Relaxed structures: PtNb2S6

Hydrostatic pressure was applied to PtNb2S6. The atoms and the lattice relaxed at each pressure.

PtNb2S6 (C2/m), at 1.5 GPa, relaxed in r2SCAN+D3(BJ) (VASP):
{"group": "C2/m", "cell": {"a": 11.559, "b": 3.256, "c": 9.791, "beta": 114.84}, "sites": [["Nb", "4i", 0.1837, 0.5, 0.2914], ["Pt", "2a", 0, 0, 0], ["S", "4i", 0.0076, 0, 0.2414], ["S", "4i", 0.1577, 0.5, 0.5424], ["S", "4i", 0.2207, 0, 0.1244]]}

PtNb2S6 (C2/m), at 1.5 GPa, relaxed in rev-vdW-DF2 (VASP):
{"group": "C2/m", "cell": {"a": 11.569, "b": 3.241, "c": 9.797, "beta": 114.91}, "sites": [["Nb", "4i", 0.1821, 0.5, 0.29], ["Pt", "2a", 0, 0, 0], ["S", "4i", 0.0057, 0, 0.2422], ["S", "4i", 0.1574, 0.5, 0.542], ["S", "4i", 0.2225, 0, 0.1243]]}

PtNb2S6 (C2/m), at 3 GPa, relaxed in r2SCAN+D3(BJ) (VASP):
{"group": "C2/m", "cell": {"a": 11.362, "b": 3.241, "c": 9.701, "beta": 114.2}, "sites": [["Nb", "4i", 0.1843, 0.5, 0.2913], ["Pt", "2a", 0, 0, 0], ["S", "4i", 0.0061, 0, 0.2425], ["S", "4i", 0.1558, 0.5, 0.5427], ["S", "4i", 0.2229, 0, 0.1232]]}

PtNb2S6 (C2/m), at 3 GPa, relaxed in rev-vdW-DF2 (VASP):
{"group": "C2/m", "cell": {"a": 11.371, "b": 3.225, "c": 9.705, "beta": 114.26}, "sites": [["Nb", "4i", 0.1826, 0.5, 0.2898], ["Pt", "2a", 0, 0, 0], ["S", "4i", 0.0042, 0, 0.2434], ["S", "4i", 0.1554, 0.5, 0.5423], ["S", "4i", 0.2247, 0, 0.123]]}

PtNb2S6 (C2/m), at 4.5 GPa, relaxed in r2SCAN+D3(BJ) (VASP):
{"group": "C2/m", "cell": {"a": 11.208, "b": 3.228, "c": 9.629, "beta": 113.71}, "sites": [["Nb", "4i", 0.1848, 0.5, 0.2912], ["Pt", "2a", 0, 0, 0], ["S", "4i", 0.0049, 0, 0.2434], ["S", "4i", 0.1542, 0.5, 0.5428], ["S", "4i", 0.2246, 0, 0.1222]]}

PtNb2S6 (C2/m), at 4.5 GPa, relaxed in rev-vdW-DF2 (VASP):
{"group": "C2/m", "cell": {"a": 11.216, "b": 3.211, "c": 9.632, "beta": 113.76}, "sites": [["Nb", "4i", 0.1831, 0.5, 0.2898], ["Pt", "2a", 0, 0, 0], ["S", "4i", 0.0029, 0, 0.2443], ["S", "4i", 0.1537, 0.5, 0.5425], ["S", "4i", 0.2265, 0, 0.122]]}
